Relaxed structures: Al5P2AsSb2

Hydrostatic pressure was applied to Al5P2AsSb2. The atoms and the lattice relaxed at each pressure.

Al5P2AsSb2 (Imm2), relaxed in HSE06 (VASP):
{"group": "Imm2", "cell": {"a": 4.089, "b": 4.09, "c": 28.963}, "sites": [["Al", "2b", 0, 0.5, 0.1942], ["Al", "2b", 0, 0.5, 0.4027], ["Al", "2b", 0, 0.5, 0.6044], ["Al", "2b", 0, 0.5, 0.8065], ["Al", "2b", 0, 0.5, 0.9922], ["As", "2a", 0, 0, 0.3547], ["P", "2a", 0, 0, 0.1493], ["P", "2a", 0, 0, 0.9473], ["Sb", "2a", 0, 0, 0.5483], ["Sb", "2a", 0, 0, 0.7504]]}

Al5P2AsSb2 (Imm2), at 1.5 GPa, relaxed in HSE06 (VASP):
{"group": "Imm2", "cell": {"a": 4.063, "b": 4.064, "c": 28.765}, "sites": [["Al", "2a", 0, 0, 0.1941], ["Al", "2a", 0, 0, 0.4027], ["Al", "2a", 0, 0, 0.6045], ["Al", "2a", 0, 0, 0.8066], ["Al", "2a", 0, 0, 0.9921], ["As", "2b", 0, 0.5, 0.3548], ["P", "2b", 0, 0.5, 0.1493], ["P", "2b", 0, 0.5, 0.9473], ["Sb", "2b", 0, 0.5, 0.5483], ["Sb", "2b", 0, 0.5, 0.7504]]}

Al5P2AsSb2 (Imm2), at 1.5 GPa, relaxed in PBEsol (VASP):
{"group": "Imm2", "cell": {"a": 4.066, "b": 4.067, "c": 28.689}, "sites": [["Al", "2a", 0, 0, 0.1939], ["Al", "2a", 0, 0, 0.4029], ["Al", "2a", 0, 0, 0.6046], ["Al", "2a", 0, 0, 0.8067], ["Al", "2a", 0, 0, 0.9919], ["As", "2b", 0, 0.5, 0.3549], ["P", "2b", 0, 0.5, 0.1493], ["P", "2b", 0, 0.5, 0.9472], ["Sb", "2b", 0, 0.5, 0.5482], ["Sb", "2b", 0, 0.5, 0.7503]]}

Al5P2AsSb2 (Imm2), at 1.5 GPa, relaxed in r2SCAN (VASP):
{"group": "Imm2", "cell": {"a": 4.069, "b": 4.07, "c": 28.77}, "sites": [["Al", "2b", 0, 0.5, 0.1941], ["Al", "2b", 0, 0.5, 0.4027], ["Al", "2b", 0, 0.5, 0.6045], ["Al", "2b", 0, 0.5, 0.8068], ["Al", "2b", 0, 0.5, 0.9919], ["As", "2a", 0, 0, 0.3548], ["P", "2a", 0, 0, 0.1493], ["P", "2a", 0, 0, 0.9472], ["Sb", "2a", 0, 0, 0.5482], ["Sb", "2a", 0, 0, 0.7504]]}

Al5P2AsSb2 (Imm2), at 3 GPa, relaxed in HSE06 (VASP):
{"group": "Imm2", "cell": {"a": 4.038, "b": 4.039, "c": 28.582}, "sites": [["Al", "2a", 0, 0, 0.194], ["Al", "2a", 0, 0, 0.4027], ["Al", "2a", 0, 0, 0.6045], ["Al", "2a", 0, 0, 0.8067], ["Al", "2a", 0, 0, 0.992], ["As", "2b", 0, 0.5, 0.3548], ["P", "2b", 0, 0.5, 0.1493], ["P", "2b", 0, 0.5, 0.9473], ["Sb", "2b", 0, 0.5, 0.5483], ["Sb", "2b", 0, 0.5, 0.7504]]}

Al5P2AsSb2 (Imm2), at 3 GPa, relaxed in PBEsol (VASP):
{"group": "Imm2", "cell": {"a": 4.041, "b": 4.042, "c": 28.494}, "sites": [["Al", "2b", 0, 0.5, 0.1938], ["Al", "2b", 0, 0.5, 0.4029], ["Al", "2b", 0, 0.5, 0.6047], ["Al", "2b", 0, 0.5, 0.8068], ["Al", "2b", 0, 0.5, 0.9918], ["As", "2a", 0, 0, 0.355], ["P", "2a", 0, 0, 0.1493], ["P", "2a", 0, 0, 0.9472], ["Sb", "2a", 0, 0, 0.5482], ["Sb", "2a", 0, 0, 0.7503]]}

Al5P2AsSb2 (Imm2), at 3 GPa, relaxed in r2SCAN (VASP):
{"group": "Imm2", "cell": {"a": 4.044, "b": 4.045, "c": 28.584}, "sites": [["Al", "2a", 0, 0, 0.194], ["Al", "2a", 0, 0, 0.4027], ["Al", "2a", 0, 0, 0.6046], ["Al", "2a", 0, 0, 0.8068], ["Al", "2a", 0, 0, 0.9918], ["As", "2b", 0, 0.5, 0.3549], ["P", "2b", 0, 0.5, 0.1493], ["P", "2b", 0, 0.5, 0.9472], ["Sb", "2b", 0, 0.5, 0.5482], ["Sb", "2b", 0, 0.5, 0.7504]]}

Al5P2AsSb2 (Imm2), at 6 GPa, relaxed in HSE06 (VASP):
{"group": "Imm2", "cell": {"a": 3.994, "b": 3.995, "c": 28.252}, "sites": [["Al", "2b", 0, 0.5, 0.1939], ["Al", "2b", 0, 0.5, 0.4028], ["Al", "2b", 0, 0.5, 0.6047], ["Al", "2b", 0, 0.5, 0.8068], ["Al", "2b", 0, 0.5, 0.9918], ["As", "2a", 0, 0, 0.3549], ["P", "2a", 0, 0, 0.1493], ["P", "2a", 0, 0, 0.9472], ["Sb", "2a", 0, 0, 0.5483], ["Sb", "2a", 0, 0, 0.7504]]}

Al5P2AsSb2 (Imm2), at 6 GPa, relaxed in PBEsol (VASP):
{"group": "Imm2", "cell": {"a": 3.996, "b": 3.998, "c": 28.139}, "sites": [["Al", "2b", 0, 0.5, 0.1937], ["Al", "2b", 0, 0.5, 0.403], ["Al", "2b", 0, 0.5, 0.6048], ["Al", "2b", 0, 0.5, 0.8069], ["Al", "2b", 0, 0.5, 0.9916], ["As", "2a", 0, 0, 0.355], ["P", "2a", 0, 0, 0.1493], ["P", "2a", 0, 0, 0.9472], ["Sb", "2a", 0, 0, 0.5482], ["Sb", "2a", 0, 0, 0.7503]]}

Al5P2AsSb2 (Imm2), at 6 GPa, relaxed in r2SCAN (VASP):
{"group": "Imm2", "cell": {"a": 4.0, "b": 4.002, "c": 28.25}, "sites": [["Al", "2b", 0, 0.5, 0.1939], ["Al", "2b", 0, 0.5, 0.4028], ["Al", "2b", 0, 0.5, 0.6047], ["Al", "2b", 0, 0.5, 0.807], ["Al", "2b", 0, 0.5, 0.9917], ["As", "2a", 0, 0, 0.3549], ["P", "2a", 0, 0, 0.1493], ["P", "2a", 0, 0, 0.9471], ["Sb", "2a", 0, 0, 0.5482], ["Sb", "2a", 0, 0, 0.7504]]}
